Crystal record: RbKLi2Cd2Te4 (C222)

RbKLi2Cd2Te4 was derived from CsLiCdTe2 (I-4m2) by replacing 50% of the Cs by Rb in an ordered pattern, then replacing Cs by K.

How was it computed?
Structure relaxed by PBEsol in our DFT code. Relaxed separately: the hybrid HSE06 (our DFT code) and the machine-learned potential MACE-MPA-0.

Computing times, on virtual CPUs of a shared AMD EPYC server
Method | k-points | One run
PBEsol (our DFT code) | 4×4×4 | 52 s on 1 CPU
r2SCAN (our DFT code) | 4×4×4 | 47 s on 1 CPU
TASK (VASP) | 4×4×4 | not given
HSE06 (our DFT code) | 3×3×3 | 70 s on 2 CPUs
MACE-MPA-0 | n/a | under 1 s on 1 CPU
One run is the wall time to compute the 10-atom cell from scratch, at fixed geometry with those k-points, plus any analysis of its bands, orbitals and charges, which differs between methods. Semilocal runs correct the energies, forces and stresses of HSE06 (our DFT code) for a coarse k-mesh, and a single run's time leaves them out.

Spin-orbit coupling is left out of the properties listed below, though the crystal holds Te. The HSE06 k-mesh is coarse, which can put its gap about 0.05 eV off.

Where are the atoms?
The crystal is orthorhombic (C222). Its primitive cell in JSON:
{"lattice_angstrom": [[4.5147, 4.5147, 0.0], [4.5137, -4.5137, 0.0], [-2.2574, -2.2574, -7.5211]], "species": ["Li", "Li", "Cd", "Cd", "Te", "Te", "Te", "Te", "Rb", "K"], "fractional": [[0.5, 0.7502, 0.5], [0.0, 0.2498, 0.5], [0.0, 0.7505, 0.5], [0.5, 0.2495, 0.5], [0.1362, 0.5, 0.2724], [0.6359, 0.0, 0.2717], [0.3641, 0.0, 0.7283], [0.8638, 0.5, 0.7276], [0.0, 0.0, 0.0], [0.5, 0.5, 0.0]]}

What is known of its stability?
At 0 K, PBEsol finds no imaginary vibration at the zone centre.

What does the calculation predict?
Property | PBEsol | HSE06 | MACE-MPA-0
Band gap (eV) | 1.39 | 2.23 | n/a
Formation energy (eV/atom) | −0.842 | −0.998 | −0.881
Volume per atom (Å³) | 30.65 | 32.30 | 33.41
Mean static permittivity | 12.7 | n/a | n/a

In PBEsol the gap is direct; the valence edge is mainly Te p. TASK in the program VASP disagrees on the band gap, giving 2.89 eV.